Hexagonal GdAgIn from first principles

This crystal was built from GdCuIn (P-62m) by replacing Cu by Ag.

PBEsol: plane-wave DFT (VASP), gave the structure
PBEsol+SOC: plane-wave DFT (VASP), at the PBEsol geometry
r2SCAN: meta-GGA DFT (VASP), at the PBEsol geometry

Computing times, on virtual CPUs of a shared Intel Xeon server
Method | k-points | One run
PBEsol (VASP) | 5×5×9 | 4.3 min on 16 CPUs
PBEsol+SOC (VASP) | 5×5×9 | 28 min on 16 CPUs
r2SCAN (VASP) | 5×5×9 | 59 min on 8 CPUs
rMS-RPBEl (VASP) | 5×5×9 | 62 min on 8 CPUs
One run is the wall time to compute the 9-atom cell from scratch, at fixed geometry with those k-points, plus any analysis of its bands, orbitals and charges, which differs between methods.

PBEsol: Without U the 4f levels lie too near the Fermi level. PBEsol+SOC: Without U the 4f levels lie too near the Fermi level; the spins' axis needn't be the easy one; such a functional's orbital moments tend to be too small, by 30 to 50% in metallic Fe and Co and several times over in CoO; the orbital moments and any gap depend on which of an open shell's states the run finds, which needn't be the lowest. r2SCAN: Without U the 4f levels lie too near the Fermi level. The density of states is a broadened average over interpolated bands, and can be 20% or more from the value at the Fermi level itself. The spins were started parallel, and another order may lie lower.

The crystal is hexagonal (P-62m). Its primitive cell in fractional coordinates:
a, b, c = 7.679, 7.679, 4.038 Å; α, β, γ = 90°, 90°, 120°
Ag 0 0 0
Ag 0.6667 0.3333 0.5
Ag 0.3333 0.6667 0.5
In 0 0.2574 0.5
In 0.2574 0 0.5
In 0.7426 0.7426 0.5
Gd 0 0.591 0
Gd 0.591 0 0
Gd 0.409 0.409 0

Method | Formation energy (eV/atom) | Spin moment per atom (μB) | Volume per atom (Å³) | Density of states at E_F (states/eV per atom)
PBEsol | −0.476 | 2.39 | 22.91 | 0.55
PBEsol+SOC | n/a | 2.37 | n/a | 0.70
r2SCAN | n/a | 2.45 | n/a | 0.46

It has no band gap in PBEsol. The machine-learned potential SevenNet-l3i5 has no result, as it relaxes the crystal to another structure.